Relaxed structures: TaCoNiAl5

In TaCoNiAl5, every Ni atom was replaced by Ru, Ir or Pt. Each began in the structure of TaCoNiAl5, and the atoms and the lattice relaxed within its symmetry.

TaCoNiAl5 (Pmm2), relaxed in AM05 (VASP):
{"group": "Pmm2", "cell": {"a": 3.586, "b": 3.798, "c": 8.069}, "sites": [["Al", "1a", 0, 0, 0.4749], ["Al", "1b", 0, 0.5, 0.7686], ["Al", "1c", 0.5, 0, 0.2355], ["Al", "1c", 0.5, 0, 0.7667], ["Al", "1d", 0.5, 0.5, 0.0209], ["Co", "1a", 0, 0, 0.9879], ["Ni", "1b", 0, 0.5, 0.2405], ["Ta", "1d", 0.5, 0.5, 0.505]]}

TaCoNiAl5 (Pmm2), relaxed in SOGGA11 (VASP):
{"group": "Pmm2", "cell": {"a": 3.675, "b": 3.832, "c": 8.286}, "sites": [["Al", "1a", 0, 0, 0.4713], ["Al", "1b", 0, 0.5, 0.7692], ["Al", "1c", 0.5, 0, 0.2377], ["Al", "1c", 0.5, 0, 0.7671], ["Al", "1d", 0.5, 0.5, 0.0209], ["Co", "1a", 0, 0, 0.9843], ["Ni", "1b", 0, 0.5, 0.2404], ["Ta", "1d", 0.5, 0.5, 0.5091]]}

TaCoNiAl5 (Pmm2), relaxed in r2SCAN+rVV10 (our DFT code):
{"group": "Pmm2", "cell": {"a": 3.594, "b": 3.789, "c": 8.061}, "sites": [["Al", "1a", 0, 0, 0.4736], ["Al", "1b", 0, 0.5, 0.7697], ["Al", "1c", 0.5, 0, 0.2353], ["Al", "1c", 0.5, 0, 0.768], ["Al", "1d", 0.5, 0.5, 0.0207], ["Co", "1a", 0, 0, 0.9879], ["Ni", "1b", 0, 0.5, 0.2394], ["Ta", "1d", 0.5, 0.5, 0.5054]]}

TaCoRuAl5 (Pmm2), relaxed in PBEsol (our DFT code):
{"group": "Pmm2", "cell": {"a": 3.09, "b": 4.111, "c": 8.889}, "sites": [["Al", "1a", 0, 0, 0.4563], ["Al", "1b", 0, 0.5, 0.781], ["Al", "1c", 0.5, 0, 0.2116], ["Al", "1c", 0.5, 0, 0.756], ["Al", "1d", 0.5, 0.5, 0.0261], ["Co", "1a", 0, 0, 0.9828], ["Ru", "1b", 0, 0.5, 0.2538], ["Ta", "1d", 0.5, 0.5, 0.5324]]}

TaCoRuAl5 (Pmm2), relaxed in r2SCAN+rVV10 (our DFT code):
{"group": "Pmm2", "cell": {"a": 3.089, "b": 4.111, "c": 8.873}, "sites": [["Al", "1a", 0, 0, 0.4564], ["Al", "1b", 0, 0.5, 0.7815], ["Al", "1c", 0.5, 0, 0.2126], ["Al", "1c", 0.5, 0, 0.7562], ["Al", "1d", 0.5, 0.5, 0.0255], ["Co", "1a", 0, 0, 0.9834], ["Ru", "1b", 0, 0.5, 0.2521], ["Ta", "1d", 0.5, 0.5, 0.5323]]}

TaCoIrAl5 (Pmm2), relaxed in PBEsol (our DFT code):
{"group": "Pmm2", "cell": {"a": 3.613, "b": 3.829, "c": 8.204}, "sites": [["Al", "1a", 0, 0, 0.4774], ["Al", "1b", 0, 0.5, 0.7689], ["Al", "1c", 0.5, 0, 0.2343], ["Al", "1c", 0.5, 0, 0.769], ["Al", "1d", 0.5, 0.5, 0.0151], ["Co", "1a", 0, 0, 0.9835], ["Ir", "1b", 0, 0.5, 0.2413], ["Ta", "1d", 0.5, 0.5, 0.5105]]}

TaCoIrAl5 (Pmm2), relaxed in r2SCAN+rVV10 (our DFT code):
{"group": "Pmm2", "cell": {"a": 3.618, "b": 3.824, "c": 8.191}, "sites": [["Al", "1a", 0, 0, 0.4778], ["Al", "1b", 0, 0.5, 0.7694], ["Al", "1c", 0.5, 0, 0.2339], ["Al", "1c", 0.5, 0, 0.7698], ["Al", "1d", 0.5, 0.5, 0.0142], ["Co", "1a", 0, 0, 0.9835], ["Ir", "1b", 0, 0.5, 0.2409], ["Ta", "1d", 0.5, 0.5, 0.5104]]}

TaCoPtAl5 (Pmm2), relaxed in PBEsol (our DFT code):
{"group": "Pmm2", "cell": {"a": 3.673, "b": 3.776, "c": 8.273}, "sites": [["Al", "1a", 0, 0, 0.4791], ["Al", "1b", 0, 0.5, 0.7692], ["Al", "1c", 0.5, 0, 0.2405], ["Al", "1c", 0.5, 0, 0.7686], ["Al", "1d", 0.5, 0.5, 0.0139], ["Co", "1a", 0, 0, 0.9792], ["Pt", "1b", 0, 0.5, 0.2354], ["Ta", "1d", 0.5, 0.5, 0.514]]}

TaCoPtAl5 (Pmm2), relaxed in AM05 (VASP):
{"group": "Pmm2", "cell": {"a": 3.668, "b": 3.78, "c": 8.251}, "sites": [["Al", "1a", 0, 0, 0.4798], ["Al", "1b", 0, 0.5, 0.7688], ["Al", "1c", 0.5, 0, 0.24], ["Al", "1c", 0.5, 0, 0.7681], ["Al", "1d", 0.5, 0.5, 0.0135], ["Co", "1a", 0, 0, 0.9803], ["Pt", "1b", 0, 0.5, 0.236], ["Ta", "1d", 0.5, 0.5, 0.5134]]}

TaCoPtAl5 (Pmm2), relaxed in SOGGA11 (VASP):
{"group": "Pmm2", "cell": {"a": 3.722, "b": 3.809, "c": 8.443}, "sites": [["Al", "1a", 0, 0, 0.4727], ["Al", "1b", 0, 0.5, 0.7693], ["Al", "1c", 0.5, 0, 0.242], ["Al", "1c", 0.5, 0, 0.7691], ["Al", "1d", 0.5, 0.5, 0.0181], ["Co", "1a", 0, 0, 0.9778], ["Pt", "1b", 0, 0.5, 0.2358], ["Ta", "1d", 0.5, 0.5, 0.5154]]}

TaCoPtAl5 (Pmm2), relaxed in r2SCAN+rVV10 (our DFT code):
{"group": "Pmm2", "cell": {"a": 3.673, "b": 3.774, "c": 8.262}, "sites": [["Al", "1a", 0, 0, 0.4791], ["Al", "1b", 0, 0.5, 0.7699], ["Al", "1c", 0.5, 0, 0.24], ["Al", "1c", 0.5, 0, 0.7693], ["Al", "1d", 0.5, 0.5, 0.0132], ["Co", "1a", 0, 0, 0.9794], ["Pt", "1b", 0, 0.5, 0.235], ["Ta", "1d", 0.5, 0.5, 0.5141]]}

TaCoPtAl5 (Pmm2), relaxed in HSE06 (our DFT code):
{"group": "Pmm2", "cell": {"a": 3.66, "b": 3.767, "c": 8.357}, "sites": [["Al", "1a", 0, 0, 0.479], ["Al", "1b", 0, 0.5, 0.7702], ["Al", "1c", 0.5, 0, 0.2416], ["Al", "1c", 0.5, 0, 0.7701], ["Al", "1d", 0.5, 0.5, 0.0147], ["Co", "1a", 0, 0, 0.9758], ["Pt", "1b", 0, 0.5, 0.2336], ["Ta", "1d", 0.5, 0.5, 0.5148]]}

TaCoPtAl5 (Pmm2), held on the lattice of TaCoNiAl5, relaxed in r2SCAN (our DFT code):
{"group": "Pmm2", "cell": {"a": 3.602, "b": 3.794, "c": 8.08}, "sites": [["Al", "1a", 0, 0, 0.4828], ["Al", "1b", 0, 0.5, 0.7697], ["Al", "1c", 0.5, 0, 0.2372], ["Al", "1c", 0.5, 0, 0.7687], ["Al", "1d", 0.5, 0.5, 0.011], ["Co", "1a", 0, 0, 0.9814], ["Pt", "1b", 0, 0.5, 0.2356], ["Ta", "1d", 0.5, 0.5, 0.5137]]}

TaCoPtAl5 (Pmm2), held on the lattice of TaCoNiAl5, relaxed in PBEsol (our DFT code):
{"group": "Pmm2", "cell": {"a": 3.592, "b": 3.793, "c": 8.078}, "sites": [["Al", "1a", 0, 0, 0.4826], ["Al", "1b", 0, 0.5, 0.7691], ["Al", "1c", 0.5, 0, 0.2372], ["Al", "1c", 0.5, 0, 0.768], ["Al", "1d", 0.5, 0.5, 0.0115], ["Co", "1a", 0, 0, 0.9819], ["Pt", "1b", 0, 0.5, 0.2362], ["Ta", "1d", 0.5, 0.5, 0.5134]]}

TaCoPtAl5 (Pmm2), held on the lattice of TaCoNiAl5, relaxed in r2SCAN+rVV10 (our DFT code):
{"group": "Pmm2", "cell": {"a": 3.594, "b": 3.789, "c": 8.061}, "sites": [["Al", "1a", 0, 0, 0.4829], ["Al", "1b", 0, 0.5, 0.7696], ["Al", "1c", 0.5, 0, 0.237], ["Al", "1c", 0.5, 0, 0.7686], ["Al", "1d", 0.5, 0.5, 0.0108], ["Co", "1a", 0, 0, 0.9819], ["Pt", "1b", 0, 0.5, 0.2357], ["Ta", "1d", 0.5, 0.5, 0.5135]]}
